Computed properties of In2Ag3SnSb3 (Cm)

In2Ag3SnSb3 was built from In2Au3SnSb3 (Cm; itself made from AuIn2 by substitution) by replacing Au by Ag.

Structure relaxed by PBEsol in the program GPAW. Relaxed separately: r2SCAN (VASP).

Computing times, on virtual CPUs of a shared Intel Xeon server
Method | k-points | One run
PBEsol (GPAW) | 6×6×5 | 3.5 min on 8 CPUs
r2SCAN (VASP) | 6×6×5 | not given
SCAN+rVV10 (VASP) | 6×6×5 | not given
One run is the wall time to compute the 9-atom cell from scratch, at fixed geometry with those k-points, plus any analysis of its bands, orbitals and charges, which differs between methods.

The density of states is a broadened average over interpolated bands, and can be 20% or more from the value at the Fermi level itself.

{"space_group": "Cm (No. 8)", "abc_angstrom": [15.616, 4.58, 6.71], "angles": [90, 111.33, 90], "sites": [["In", "2a", 0.1692, 0, 0.4101], ["In", "2a", 0.8326, 0, 0.5877], ["Sn", "2a", 0.1723, 0, 0.9394], ["Sb", "2a", 0.514, 0, 0.2714], ["Sb", "2a", 0.8231, 0, 0.0563], ["Sb", "2a", 0.4882, 0, 0.7338], ["Ag", "2a", 0.9992, 0, 0.0033], ["Ag", "2a", 0.6627, 0, 0.6694], ["Ag", "2a", 0.3386, 0, 0.3286]]}

Formation energy (eV/atom): PBEsol gives 0.039, r2SCAN gives 0.067
Volume per atom (Å³): PBEsol gives 24.84, r2SCAN gives 26.09
Density of states at E_F (states/eV per atom): PBEsol gives 0.45, r2SCAN gives 0.36

It has no band gap in PBEsol. The machine-learned potential PET-OMat-S has no result, as it relaxes the parent to another structure.

In PBEsol it is unstable against its elements.